Relaxed structures: MgZn3S2Te2

Films of MgZn3S2Te2 with (11-20) faces were cut to different thicknesses. Each has the bulk's composition, and bare surfaces. Indices refer to the conventional cell of the ordered crystal (P3m1). The in-plane lattice was held at the bulk's, and all atoms relaxed.

The (11-20) surface of MgZn3S2Te2 (P3m1), 4.2 Å film, relaxed in PBE (VASP):
16
Lattice="13.5322 0 0 0 7.2241 0 0 0 15.0854" pbc="T T F"
Te 4.371 3.495 6.111
Te 0.899 5.976 6.138
S 11.138 3.607 6.465
S 7.781 1.321 6.724
Zn 6.734 3.313 7.159
Zn 13.289 3.873 7.182
Zn 3.259 5.597 7.183
Mg 10.041 1.714 7.406
Mg 10.041 5.326 7.68
Zn 13.289 0.261 7.904
Zn 3.259 1.985 7.902
Zn 6.734 6.925 7.927
S 7.781 4.933 8.361
S 11.138 7.219 8.62
Te 0.899 2.364 8.947
Te 4.371 7.107 8.975

The (11-20) surface of MgZn3S2Te2 (P3m1), 6.3 Å film, relaxed in PBE (VASP):
24
Lattice="13.5322 0 0 0 7.2241 0 0 0 17.1709" pbc="T T F"
Te 4.365 3.41 6.177
Te 0.756 6.168 6.2
S 10.931 3.713 6.504
S 7.745 1.212 6.629
Zn 3.225 5.629 6.838
Mg 10.091 1.526 6.939
Zn 13.154 3.944 6.862
Zn 6.814 3.282 7.039
Zn 7.1 0.048 8.585
Te 0.867 2.403 8.585
Zn 3.57 2.529 8.585
S 7.7 4.839 8.585
Mg 10.199 4.822 8.585
Zn 13.488 7.098 8.585
Te 4.394 7.196 8.585
S 11.057 7.209 8.585
Zn 6.814 3.282 10.132
Mg 10.091 1.526 10.232
Zn 13.154 3.944 10.309
Zn 3.225 5.629 10.333
S 7.745 1.212 10.542
S 10.931 3.713 10.667
Te 4.365 3.41 10.994
Te 0.756 6.168 10.971

The (11-20) surface of MgZn3S2Te2 (P3m1), 8.3 Å film, relaxed in PBE (VASP):
32
Lattice="13.5322 0 0 0 7.2241 0 0 0 19.2563" pbc="T T F"
Te 4.418 3.469 6.071
Te 0.751 6.121 6.123
S 10.908 3.693 6.474
S 7.724 1.261 6.743
Zn 13.12 3.941 6.874
Zn 3.194 5.593 6.888
Mg 10.048 1.576 7.157
Zn 6.772 3.318 7.181
Zn 3.499 2.449 8.333
Zn 13.418 7.133 8.423
Mg 10.21 4.841 8.495
Zn 7.036 0.004 8.571
Te 0.82 2.396 8.567
Te 4.356 7.17 8.629
S 7.721 4.853 8.664
S 11.027 7.199 8.7
S 7.721 1.241 10.592
Te 4.356 3.558 10.627
S 11.027 3.587 10.556
Zn 7.036 3.616 10.685
Te 0.82 6.008 10.689
Mg 10.21 1.229 10.761
Zn 13.418 3.521 10.833
Zn 3.499 6.061 10.924
Mg 10.048 5.188 12.099
Zn 6.772 6.93 12.075
Zn 13.12 0.329 12.382
Zn 3.194 1.981 12.368
S 7.724 4.873 12.514
S 10.908 0.081 12.782
Te 0.751 2.509 13.134
Te 4.418 7.081 13.185

The (11-20) surface of MgZn3S2Te2 (P3m1), 10.4 Å film, relaxed in PBE (VASP):
40
Lattice="13.5322 0 0 0 7.2241 0 0 0 21.3417" pbc="T T F"
Te 4.426 3.456 6.091
Te 0.728 6.139 6.08
S 10.864 3.731 6.542
S 7.695 1.271 6.812
Zn 13.092 3.967 6.828
Zn 3.174 5.592 6.8
Mg 10.024 1.586 7.137
Zn 6.761 3.337 7.24
Zn 3.495 2.445 8.365
Zn 13.411 7.138 8.401
Te 0.81 2.399 8.487
Te 4.36 7.172 8.511
Mg 10.198 4.826 8.618
S 11.027 7.188 8.637
Zn 7.041 0.029 8.681
S 7.712 4.867 8.738
S 7.756 1.213 10.671
Mg 10.264 1.167 10.671
Te 4.366 3.52 10.671
Zn 7.038 3.6 10.671
S 10.965 3.572 10.671
Zn 13.345 3.558 10.671
Te 0.761 6.023 10.671
Zn 3.425 5.992 10.671
S 7.712 4.867 12.604
Zn 7.041 0.029 12.661
Mg 10.198 4.826 12.724
S 11.027 7.188 12.705
Te 4.36 7.172 12.831
Te 0.81 2.399 12.855
Zn 13.411 7.138 12.941
Zn 3.495 2.445 12.976
Zn 6.761 3.337 14.102
Mg 10.024 1.586 14.205
S 7.695 1.271 14.529
Zn 13.092 3.967 14.513
Zn 3.174 5.592 14.542
S 10.864 3.731 14.8
Te 4.426 3.456 15.25
Te 0.728 6.139 15.262
